Relaxed structures: Na2ZnGe

Shear strain was applied to Na2ZnGe between [010] and [100]. The strain is the decrease of the right angle between them, in hundredths of a radian. Only the atoms relaxed in the strained cells.

Na2ZnGe (Cmcm), relaxed in PBE (VASP):
{"group": "Cmcm", "cell": {"a": 9.243, "b": 7.44, "c": 5.518}, "sites": [["Ge", "4c", 0, 0.2276, 0.75], ["Na", "8g", 0.1759, 0.1433, 0.25], ["Zn", "4b", 0, 0.5, 0]]}

Na2ZnGe (Cmcm), +1.2% shear strain between [010] and [100], relaxed in PBE (VASP):
{"group": "P2_1/m", "cell": {"a": 5.898, "b": 5.518, "c": 5.967, "beta": 102.34}, "sites": [["Ge", "2e", 0.2278, 0.75, 0.2274], ["Na", "2e", 0.0333, 0.75, 0.6802], ["Na", "2e", 0.3186, 0.25, 0.9682], ["Zn", "2d", 0.5, 0, 0.5]]}

Na2ZnGe (Cmcm), +2.4% shear strain between [010] and [100], relaxed in PBE (VASP):
{"group": "P2_1/m", "cell": {"a": 5.863, "b": 5.518, "c": 6.002, "beta": 102.34}, "sites": [["Ge", "2e", 0.228, 0.75, 0.2274], ["Na", "2e", 0.0339, 0.75, 0.6797], ["Na", "2e", 0.3181, 0.25, 0.969], ["Zn", "2d", 0.5, 0, 0.5]]}

Na2ZnGe (Cmcm), +3.6% shear strain between [010] and [100], relaxed in PBE (VASP):
{"group": "P2_1/m", "cell": {"a": 5.828, "b": 5.518, "c": 6.037, "beta": 102.35}, "sites": [["Ge", "2e", 0.2283, 0.75, 0.2273], ["Na", "2e", 0.0349, 0.75, 0.6791], ["Na", "2e", 0.3176, 0.25, 0.97], ["Zn", "2d", 0.5, 0, 0.5]]}
